Crystal record: Mg3Au4Al (I4/mmm)

This crystal was derived from Mg3Pd4Al (I4/mmm) by replacing Pd by Au.

Structure relaxed by r2SCAN in our DFT code. Relaxed separately: PBEsol (our DFT code), the machine-learned potential PET-MAD-S 1.6 and LDA (VASP).

Computing times, on virtual CPUs of a shared AMD EPYC server
Method | k-points | One run
r2SCAN (our DFT code) | 8×8×8 | 63 s on 1 CPU
r2SCAN (VASP) | 8×8×8 | not given
PBEsol (our DFT code) | 8×8×8 | 37 s on 1 CPU
LDA (VASP) | 8×8×8 | not given
r2SCAN+SOC (our DFT code) | 8×8×8 | 56 s on 2 CPUs
HSE06 (our DFT code) | 7×7×7 | 33 s on 8 CPUs
PET-MAD-S 1.6 | n/a | under 1 s on 1 CPU
One run is the wall time to compute the 8-atom cell from scratch, at fixed geometry with those k-points, plus any analysis of its bands, orbitals and charges, which differs between methods.

The density of states is a broadened average over interpolated bands, and can be 20% or more from the value at the Fermi level itself.

{"space_group": "I4/mmm (No. 139)", "abc_angstrom": [4.584, 4.584, 13.002], "angles": [90, 90, 90], "sites": [["Mg", "2a", 0, 0, 0], ["Mg", "4e", 0, 0, 0.2517], ["Al", "2b", 0, 0, 0.5], ["Au", "8g", 0, 0.5, 0.1201]]}

At 0 K, PBEsol finds no imaginary vibration at the zone centre.

Property | r2SCAN | PBEsol | PET-MAD-S 1.6 | LDA
Formation energy (eV/atom) | −0.557 | −0.559 | −0.543 | −0.595
Volume per atom (Å³) | 17.07 | 16.89 | 17.14 | 16.42
Bulk modulus (GPa) | n/a | 102 | 93 | n/a
Density of states at E_F (states/eV per atom) | 0.24 | 0.25 | n/a | 0.25
Shear modulus (GPa) | n/a | 30 | 29 | n/a
Debye temperature from elasticity (K) | n/a | 215 | 212 | n/a
Highest phonon at Γ (cm⁻¹) | n/a | 286 | 288 | n/a

It has no band gap in r2SCAN. It has none in HSE06 either. The force field EAM has no result, as it relaxes the parent to another structure.